Relaxed structures: Cs2CdSeSO6

Hydrostatic pressure was applied to Cs2CdSeSO6. The atoms and the lattice relaxed at each pressure.

Cs2CdSeSO6 (R3m), relaxed in LAK (VASP):
{"group": "R3m", "cell": {"a": 5.803, "c": 20.957}, "sites": [["Cd", "3a", 0, 0, 0.9999], ["Cs", "3a", 0, 0, 0.2029], ["Cs", "3a", 0, 0, 0.8012], ["O", "9b", 0.0253, 0.5127, 0.2616], ["O", "9b", 0.1924, 0.3848, 0.0692], ["S", "3a", 0, 0, 0.3734], ["Se", "3a", 0, 0, 0.6299]]}

Cs2CdSeSO6 (R3m), at 1.5 GPa, relaxed in r2SCAN (VASP):
{"group": "R3m", "cell": {"a": 5.725, "c": 20.548}, "sites": [["Cd", "3a", 0, 0, 0.0001], ["Cs", "3a", 0, 0, 0.2027], ["Cs", "3a", 0, 0, 0.8014], ["O", "9b", 0.0234, 0.5117, 0.2611], ["O", "9b", 0.1911, 0.3822, 0.0697], ["S", "3a", 0, 0, 0.373], ["Se", "3a", 0, 0, 0.6304]]}

Cs2CdSeSO6 (R3m), at 1.5 GPa, relaxed in PBEsol (GPAW):
{"group": "R3m", "cell": {"a": 5.689, "c": 20.329}, "sites": [["Cd", "3a", 0, 0, 0.0001], ["Cs", "3a", 0, 0, 0.1988], ["Cs", "3a", 0, 0, 0.7969], ["O", "9b", 0.045, 0.5225, 0.2627], ["O", "9b", 0.1767, 0.3535, 0.0731], ["S", "3a", 0, 0, 0.627], ["Se", "3a", 0, 0, 0.3697]]}

Cs2CdSeSO6 (R3m), at 1.5 GPa, relaxed in LAK (VASP):
{"group": "R3m", "cell": {"a": 5.769, "c": 20.546}, "sites": [["Cd", "3a", 0, 0, 0.9998], ["Cs", "3a", 0, 0, 0.1981], ["Cs", "3a", 0, 0, 0.7986], ["O", "9b", 0.0504, 0.5252, 0.2628], ["O", "9b", 0.1788, 0.3577, 0.0729], ["S", "3a", 0, 0, 0.6259], ["Se", "3a", 0, 0, 0.3705]]}

Cs2CdSeSO6 (R3m), at 1.5 GPa, relaxed in LDA (CP2K):
{"group": "R3m", "cell": {"a": 5.651, "c": 20.028}, "sites": [["Cd", "3a", 0, 0, 0.0003], ["Cs", "3a", 0, 0, 0.2026], ["Cs", "3a", 0, 0, 0.8009], ["O", "9b", 0.0176, 0.5088, 0.2591], ["O", "9b", 0.1885, 0.3771, 0.0718], ["S", "3a", 0, 0, 0.3737], ["Se", "3a", 0, 0, 0.6296]]}

Cs2CdSeSO6 (R3m), at 3 GPa, relaxed in r2SCAN (VASP):
{"group": "R3m", "cell": {"a": 5.694, "c": 20.209}, "sites": [["Cd", "3a", 0, 0, 0.0003], ["Cs", "3a", 0, 0, 0.2015], ["Cs", "3a", 0, 0, 0.8019], ["O", "9b", 0.0225, 0.5113, 0.2602], ["O", "9b", 0.1906, 0.3812, 0.0707], ["S", "3a", 0, 0, 0.3735], ["Se", "3a", 0, 0, 0.6301]]}

Cs2CdSeSO6 (R3m), at 3 GPa, relaxed in PBEsol (GPAW):
{"group": "R3m", "cell": {"a": 5.657, "c": 19.993}, "sites": [["Cd", "3a", 0, 0, 0.9998], ["Cs", "3a", 0, 0, 0.1983], ["Cs", "3a", 0, 0, 0.7981], ["O", "9b", 0.044, 0.522, 0.2617], ["O", "9b", 0.1763, 0.3525, 0.0741], ["S", "3a", 0, 0, 0.6265], ["Se", "3a", 0, 0, 0.37]]}

Cs2CdSeSO6 (R3m), at 3 GPa, relaxed in LAK (VASP):
{"group": "R3m", "cell": {"a": 5.737, "c": 20.26}, "sites": [["Cd", "3a", 0, 0, 0.9998], ["Cs", "3a", 0, 0, 0.1978], ["Cs", "3a", 0, 0, 0.7994], ["O", "9b", 0.0494, 0.5247, 0.262], ["O", "9b", 0.1785, 0.3569, 0.0736], ["S", "3a", 0, 0, 0.6255], ["Se", "3a", 0, 0, 0.3707]]}

Cs2CdSeSO6 (R3m), at 3 GPa, relaxed in LDA (CP2K):
{"group": "R3m", "cell": {"a": 5.622, "c": 19.758}, "sites": [["Cd", "3a", 0, 0, 0.0005], ["Cs", "3a", 0, 0, 0.2018], ["Cs", "3a", 0, 0, 0.8012], ["O", "9b", 0.0168, 0.5084, 0.2583], ["O", "9b", 0.1881, 0.3762, 0.0727], ["S", "3a", 0, 0, 0.3741], ["Se", "3a", 0, 0, 0.6294]]}

Cs2CdSeSO6 (R3m), at 4.5 GPa, relaxed in r2SCAN (VASP):
{"group": "R3m", "cell": {"a": 5.665, "c": 19.942}, "sites": [["Cd", "3a", 0, 0, 0.9995], ["Cs", "3a", 0, 0, 0.1978], ["Cs", "3a", 0, 0, 0.7992], ["O", "9b", 0.047, 0.5235, 0.2618], ["O", "9b", 0.1775, 0.355, 0.0739], ["S", "3a", 0, 0, 0.6262], ["Se", "3a", 0, 0, 0.3701]]}

Cs2CdSeSO6 (R3m), at 4.5 GPa, relaxed in PBEsol (GPAW):
{"group": "R3m", "cell": {"a": 5.627, "c": 19.726}, "sites": [["Cd", "3a", 0, 0, 0.0004], ["Cs", "3a", 0, 0, 0.2011], ["Cs", "3a", 0, 0, 0.8019], ["O", "9b", 0.0184, 0.5092, 0.2585], ["O", "9b", 0.1882, 0.3764, 0.0725], ["S", "3a", 0, 0, 0.3738], ["Se", "3a", 0, 0, 0.6298]]}

Cs2CdSeSO6 (R3m), at 4.5 GPa, relaxed in LAK (VASP):
{"group": "R3m", "cell": {"a": 5.709, "c": 20.033}, "sites": [["Cd", "3a", 0, 0, 0.9996], ["Cs", "3a", 0, 0, 0.1977], ["Cs", "3a", 0, 0, 0.7998], ["O", "9b", 0.0486, 0.5243, 0.2613], ["O", "9b", 0.1781, 0.3562, 0.0743], ["S", "3a", 0, 0, 0.6253], ["Se", "3a", 0, 0, 0.3708]]}

Cs2CdSeSO6 (R3m), at 4.5 GPa, relaxed in LDA (CP2K):
{"group": "R3m", "cell": {"a": 5.595, "c": 19.532}, "sites": [["Cd", "3a", 0, 0, 0.0007], ["Cs", "3a", 0, 0, 0.2013], ["Cs", "3a", 0, 0, 0.8012], ["O", "9b", 0.0162, 0.5081, 0.2576], ["O", "9b", 0.1877, 0.3754, 0.0734], ["S", "3a", 0, 0, 0.3744], ["Se", "3a", 0, 0, 0.6292]]}
